Orthorhombic Mg3Be2Se2Te3 from first principles

Mg3Be2Se2Te3 was modelled from Cd3Zn2Se2Te3 (Imm2; itself made from CdTe by substitution) by replacing Cd by Mg, then replacing Zn by Be.

How was it computed?
We optimised the atoms and lattice with plane-wave PBEsol in VASP, keeping the symmetry. We then ran the hybrid HSE06 (VASP) on the result. For comparison we relaxed it with the machine-learned potential MACE-MPA-0.

Computing times, on virtual CPUs of a shared AMD EPYC server
Method | k-points | One run
PBEsol (VASP) | 6×6×6 | 2.5 min on 1 CPU
r2SCAN (VASP) | 6×6×6 | 2.8 min on 6 CPUs
HSE06 (VASP) | 3×3×3 | 4.7 min on 2 CPUs
DD-r2SCANH (VASP) | 3×3×3 | 6.1 min on 2 CPUs
MACE-MPA-0 | n/a | under 1 s on 1 CPU
One run is the wall time to compute the 10-atom cell from scratch, at fixed geometry with those k-points, plus any analysis of its bands, orbitals and charges, which differs between methods. One run of DD-r2SCANH (VASP) leaves out the run for its permittivity.

Spin-orbit coupling is left out of the properties listed below, though the crystal holds Te.

Where are the atoms?
The crystal is orthorhombic (Imm2). Its primitive cell in extended XYZ format, in Å:
10
Lattice="0 -4.134 0 -4.0974 0 0 2.0487 -2.067 -15.2581" pbc="T T T"
Be -2.049 -2.067 -14.718
Be 0 -4.134 -12.449
Se -2.049 -4.134 -11.336
Se 0 -2.067 -13.566
Mg -2.049 -2.067 -9.809
Mg 0 -4.134 -6.218
Mg -2.049 -2.067 -2.622
Te 0 -2.067 -8
Te -2.049 -4.134 -4.407
Te 0 -2.067 -0.794

What does the calculation predict?
Property | Method and value
Band gap (eV) | PBEsol gives 1.95, HSE06 gives 2.86
Formation energy (eV/atom) | PBEsol gives −0.694, MACE-MPA-0 gives −0.734
Volume per atom (Å³) | PBEsol gives 25.85, MACE-MPA-0 gives 26.68
Bulk modulus (GPa) | PBEsol gives 49, MACE-MPA-0 gives 48

In PBEsol the gap is nearly direct; the valence edge is mainly Te p.

What is known of its stability?
At 0 K, PBEsol finds no imaginary vibration at the zone centre, though MACE-MPA-0 finds a vibration that is very soft or unstable.